Relaxed structures: ZnTa2O6

In ZnTa2O6, one O atom in 24 (site 2 of 3) was replaced by N, S or Cl. All runs used one cell of 36 atoms, in which the atoms and the lattice relaxed.

ZnTa2O6 (Imm2), relaxed in r2SCAN:
{"group": "Imm2", "cell": {"a": 5.625, "b": 7.484, "c": 5.152}, "sites": [["O", "2a", 0, 0, 0.3794], ["O", "2b", 0, 0.5, 0.6469], ["O", "8e", 0.2277, 0.1842, 0.8175], ["Ta", "4d", 0, 0.2562, 0.5309], ["Zn", "2a", 0, 0, 0.9989]]}

ZnTa2O6 (Imm2), relaxed in r2SCAN+D3(BJ)-ATM:
{"group": "Imm2", "cell": {"a": 5.618, "b": 7.47, "c": 5.142}, "sites": [["O", "2a", 0, 0, 0.3792], ["O", "2b", 0, 0.5, 0.6488], ["O", "8e", 0.2279, 0.1837, 0.8171], ["Ta", "4d", 0, 0.2563, 0.5307], ["Zn", "2a", 0, 0, 0.9989]]}

N substituting for O (site 2 of 3) in ZnTa2O6 (Imm2), 1 in 24, spin-polarized, relaxed in r2SCAN:
{"group": "Fmm2", "cell": {"a": 11.262, "b": 15.048, "c": 10.283}, "sites": [["N", "4a", 0, 0, 0.1726], ["O", "4a", 0, 0, 0.677], ["O", "8b", 0.25, 0.25, 0.4265], ["O", "8c", 0, 0.2471, 0.8124], ["O", "8d", 0.2487, 0, 0.0599], ["O", "16e", 0.1138, 0.1571, 0.591], ["O", "16e", 0.1146, 0.1595, 0.0917], ["O", "16e", 0.1364, 0.0915, 0.8415], ["O", "16e", 0.1367, 0.0928, 0.3399], ["Ta", "8c", 0, 0.1214, 0.7347], ["Ta", "8c", 0, 0.1245, 0.2357], ["Ta", "16e", 0.2493, 0.1284, 0.9844], ["Zn", "8c", 0, 0.2496, 0.5019], ["Zn", "8d", 0.2492, 0, 0.7505]]}

N substituting for O (site 2 of 3) in ZnTa2O6 (Imm2), 1 in 24, spin-polarized, relaxed in PBEsol:
{"group": "Fmm2", "cell": {"a": 11.265, "b": 15.017, "c": 10.281}, "sites": [["N", "4a", 0, 0, 0.176], ["O", "4a", 0, 0, 0.6776], ["O", "8b", 0.25, 0.25, 0.4274], ["O", "8c", 0, 0.2469, 0.8132], ["O", "8d", 0.2487, 0, 0.0603], ["O", "16e", 0.1137, 0.1571, 0.5908], ["O", "16e", 0.1143, 0.1592, 0.0913], ["O", "16e", 0.1367, 0.0915, 0.8411], ["O", "16e", 0.1369, 0.0931, 0.3399], ["Ta", "8c", 0, 0.1217, 0.7344], ["Ta", "8c", 0, 0.1247, 0.2349], ["Ta", "16e", 0.2495, 0.128, 0.9839], ["Zn", "8c", 0, 0.2494, 0.5019], ["Zn", "8d", 0.2499, 0, 0.7504]]}

N substituting for O (site 2 of 3) in ZnTa2O6 (Imm2), 1 in 24, spin-polarized, relaxed in r2SCAN+D3(BJ)-ATM:
{"group": "Fmm2", "cell": {"a": 11.247, "b": 15.02, "c": 10.262}, "sites": [["N", "4a", 0, 0, 0.1711], ["O", "4a", 0, 0, 0.676], ["O", "8b", 0.25, 0.25, 0.4256], ["O", "8c", 0, 0.2471, 0.8125], ["O", "8d", 0.2487, 0, 0.06], ["O", "16e", 0.1139, 0.1574, 0.5912], ["O", "16e", 0.1147, 0.1598, 0.0919], ["O", "16e", 0.1363, 0.0913, 0.8416], ["O", "16e", 0.1366, 0.0925, 0.3401], ["Ta", "8c", 0, 0.1213, 0.7347], ["Ta", "8c", 0, 0.1243, 0.2357], ["Ta", "16e", 0.2493, 0.1285, 0.9845], ["Zn", "8c", 0, 0.2496, 0.5019], ["Zn", "8d", 0.2492, 0, 0.7506]]}

S substituting for O (site 2 of 3) in ZnTa2O6 (Imm2), 1 in 24, relaxed in r2SCAN:
{"group": "Fmm2", "cell": {"a": 11.235, "b": 15.197, "c": 10.266}, "sites": [["O", "4a", 0, 0, 0.6768], ["O", "8b", 0.25, 0.25, 0.4252], ["O", "8c", 0, 0.2459, 0.8127], ["O", "8d", 0.2466, 0, 0.5576], ["O", "16e", 0.1136, 0.1566, 0.5926], ["O", "16e", 0.1174, 0.1653, 0.0952], ["O", "16e", 0.1328, 0.0927, 0.3437], ["O", "16e", 0.138, 0.0915, 0.8419], ["S", "4a", 0, 0, 0.1154], ["Ta", "8c", 0, 0.119, 0.7353], ["Ta", "8c", 0, 0.1301, 0.2419], ["Ta", "16e", 0.248, 0.1296, 0.9867], ["Zn", "8c", 0, 0.2483, 0.5045], ["Zn", "8d", 0.2417, 0, 0.2498]]}

S substituting for O (site 2 of 3) in ZnTa2O6 (Imm2), 1 in 24, relaxed in PBEsol:
{"group": "Fmm2", "cell": {"a": 11.231, "b": 15.164, "c": 10.256}, "sites": [["O", "4a", 0, 0, 0.6768], ["O", "8b", 0.25, 0.25, 0.4256], ["O", "8c", 0, 0.2458, 0.8132], ["O", "8d", 0.2477, 0, 0.558], ["O", "16e", 0.1136, 0.1566, 0.5925], ["O", "16e", 0.1171, 0.1651, 0.0953], ["O", "16e", 0.1328, 0.0924, 0.344], ["O", "16e", 0.1382, 0.0913, 0.8415], ["S", "4a", 0, 0, 0.1151], ["Ta", "8c", 0, 0.1192, 0.735], ["Ta", "8c", 0, 0.1301, 0.2417], ["Ta", "16e", 0.2479, 0.1294, 0.9864], ["Zn", "8c", 0, 0.2483, 0.5045], ["Zn", "8d", 0.2409, 0, 0.2498]]}

S substituting for O (site 2 of 3) in ZnTa2O6 (Imm2), 1 in 24, relaxed in r2SCAN+D3(BJ)-ATM:
{"group": "Fmm2", "cell": {"a": 11.222, "b": 15.166, "c": 10.242}, "sites": [["O", "4a", 0, 0, 0.6759], ["O", "8b", 0.25, 0.25, 0.4243], ["O", "8c", 0, 0.2459, 0.8128], ["O", "8d", 0.2464, 0, 0.5577], ["O", "16e", 0.1137, 0.1568, 0.5928], ["O", "16e", 0.1176, 0.1655, 0.0955], ["O", "16e", 0.1327, 0.0923, 0.3439], ["O", "16e", 0.1379, 0.0912, 0.842], ["S", "4a", 0, 0, 0.1143], ["Ta", "8c", 0, 0.119, 0.7353], ["Ta", "8c", 0, 0.1299, 0.2419], ["Ta", "16e", 0.2481, 0.1297, 0.9868], ["Zn", "8c", 0, 0.2484, 0.5045], ["Zn", "8d", 0.2419, 0, 0.2499]]}

Cl substituting for O (site 2 of 3) in ZnTa2O6 (Imm2), 1 in 24, relaxed in r2SCAN:
{"group": "Fmm2", "cell": {"a": 11.238, "b": 15.291, "c": 10.245}, "sites": [["Cl", "4a", 0, 0, 0.1156], ["O", "4a", 0, 0, 0.6745], ["O", "8b", 0.25, 0.25, 0.4281], ["O", "8c", 0, 0.246, 0.8147], ["O", "8d", 0.2473, 0, 0.5579], ["O", "16e", 0.1134, 0.1566, 0.5924], ["O", "16e", 0.1156, 0.1627, 0.0954], ["O", "16e", 0.1325, 0.0923, 0.3401], ["O", "16e", 0.1376, 0.0915, 0.842], ["Ta", "8c", 0, 0.1172, 0.7337], ["Ta", "8c", 0, 0.1373, 0.2445], ["Ta", "16e", 0.2487, 0.1291, 0.9855], ["Zn", "8c", 0, 0.2488, 0.5079], ["Zn", "8d", 0.2458, 0, 0.2503]]}

Cl substituting for O (site 2 of 3) in ZnTa2O6 (Imm2), 1 in 24, relaxed in PBEsol:
{"group": "Fmm2", "cell": {"a": 11.236, "b": 15.256, "c": 10.234}, "sites": [["Cl", "4a", 0, 0, 0.1168], ["O", "4a", 0, 0, 0.6743], ["O", "8b", 0.25, 0.25, 0.4287], ["O", "8c", 0, 0.2456, 0.8152], ["O", "8d", 0.2478, 0, 0.558], ["O", "16e", 0.1133, 0.1566, 0.5923], ["O", "16e", 0.1154, 0.1623, 0.0954], ["O", "16e", 0.1326, 0.0922, 0.3403], ["O", "16e", 0.1378, 0.0913, 0.8417], ["Ta", "8c", 0, 0.1174, 0.7335], ["Ta", "8c", 0, 0.1373, 0.2443], ["Ta", "16e", 0.2487, 0.1288, 0.9852], ["Zn", "8c", 0, 0.2489, 0.508], ["Zn", "8d", 0.2454, 0, 0.2501]]}

Cl substituting for O (site 2 of 3) in ZnTa2O6 (Imm2), 1 in 24, relaxed in r2SCAN+D3(BJ)-ATM:
{"group": "Fmm2", "cell": {"a": 11.223, "b": 15.26, "c": 10.223}, "sites": [["Cl", "4a", 0, 0, 0.1148], ["O", "4a", 0, 0, 0.6734], ["O", "8b", 0.25, 0.25, 0.4272], ["O", "8c", 0, 0.2459, 0.815], ["O", "8d", 0.2471, 0, 0.558], ["O", "16e", 0.1135, 0.1569, 0.5926], ["O", "16e", 0.1158, 0.1628, 0.0956], ["O", "16e", 0.1325, 0.092, 0.3403], ["O", "16e", 0.1375, 0.0912, 0.8422], ["Ta", "8c", 0, 0.1172, 0.7336], ["Ta", "8c", 0, 0.1372, 0.2445], ["Ta", "16e", 0.2488, 0.1291, 0.9855], ["Zn", "8c", 0, 0.2489, 0.508], ["Zn", "8d", 0.2458, 0, 0.2503]]}
